Crystal record: C10H6As4O4 (Fmmm)

C10H6As4O4 was modelled from C10H6N4O4 (Fmmm) by replacing N by As.

We optimised the atoms and lattice with plane-wave r2SCAN+D3(BJ) in our DFT code, keeping the symmetry. For comparison we relaxed it with rVV10 (our DFT code).

Computing times, on virtual CPUs of a shared AMD EPYC server
Method | k-points | One run
r2SCAN+D3(BJ) (our DFT code) | 6×6×6 | 2.4 min on 1 CPU
r2SCAN+D3(BJ) (VASP) | 6×6×6 | not given
rVV10 (our DFT code) | 6×6×6 | 90 s on 1 CPU
r2SCAN (VASP) | 6×6×6 | not given
v2-sregTM (VASP) | 6×6×6 | not given
HSE06+D3(BJ) (our DFT code) | 6×6×6 | 1.7 min on 12 CPUs
One run is the wall time to compute the 24-atom cell from scratch, at fixed geometry with those k-points, plus any analysis of its bands, orbitals and charges, which differs between methods.

An atom moved by 1.7 Å as the cell relaxed, so its bonds may not be those that it was built with. The cell's proportions changed by 26% as it relaxed. The formation energy's elemental references include diamond-cubic C. The density of states is a broadened average over interpolated bands, and can be 20% or more from the value at the Fermi level itself.

{"space_group": "Fmmm (No. 69)", "abc_angstrom": [6.487, 11.872, 18.25], "angles": [90, 90, 90], "sites": [["H", "8h", 0, 0.2054, 0], ["H", "16m", 0, 0.289, 0.1598], ["C", "8h", 0, 0.1148, 0], ["C", "16m", 0, 0.0611, 0.0683], ["C", "16m", 0, 0.1336, 0.1306], ["As", "16m", 0, 0.0981, 0.2297], ["O", "16m", 0, 0.2448, 0.1148]]}

Method | Formation energy (eV/atom) | Volume per atom (Å³) | Density of states within 0.4 eV of E_F (states/eV per atom) | Highest phonon at Γ (cm⁻¹)
r2SCAN+D3(BJ) | −0.123 | 14.64 | 0.05 | n/a
rVV10 | −0.146 | 14.92 | 0.07 | 3390

It has no band gap in r2SCAN+D3(BJ), and the states at the Fermi level are mainly C p and As p.

At 0 K, rVV10 finds it unstable, with imaginary vibration at the zone centre (down to 25i cm⁻¹).